Monoclinic In3AlGa2N6 from first principles

This crystal was modelled from InAlN2 (R-3m; itself made from AlN by substitution) by replacing 66.7% of the Al by Ga in an ordered pattern.

We optimised the atoms and lattice with plane-wave PBE, keeping the symmetry. For comparison we relaxed it with the machine-learned potential PET-OMat-S.

Computing times, on virtual CPUs of a shared Intel Xeon (Granite Rapids) server
Method | k-points | One run
PBE | 6×6×5 | 95 s on 1 CPU
PET-OMat-S | n/a | under 1 s on 1 CPU
One run is the wall time to compute the 12-atom cell from scratch, at fixed geometry with those k-points, plus any analysis of its bands, orbitals and charges, which differs between methods.

{"space_group": "C2/m (No. 12)", "abc_angstrom": [5.462, 9.45, 5.498], "angles": [90, 109.41, 90], "sites": [["N", "8j", 0.2367, 0.1632, 0.2237], ["N", "4i", 0.7473, 0, 0.2205], ["Ga", "4g", 0, 0.3343, 0], ["Al", "2a", 0, 0, 0], ["In", "4h", 0, 0.1674, 0.5], ["In", "2d", 0, 0.5, 0.5]]}

Al has 6 N at 2.12 Å; In has 6 N at 2.30 to 2.36 Å; Ga has 6 N at 2.16 to 2.18 Å.

Band gap (eV): PBE gives 0.75
Formation energy (eV/atom): PBE gives 0.070, PET-OMat-S gives −0.012
Volume per atom (Å³): PBE gives 11.15, PET-OMat-S gives 11.18
Bulk modulus (GPa): PBE gives 185, PET-OMat-S gives 179
Shear modulus (GPa): PBE gives 96, PET-OMat-S gives 86

In PBE the gap is direct in this ordered cell; the valence edge is mainly N p; the conduction edge is mainly In s and Ga s.

At 0 K, PBE finds no imaginary vibration at the zone centre. In PBE it is unstable against its elements.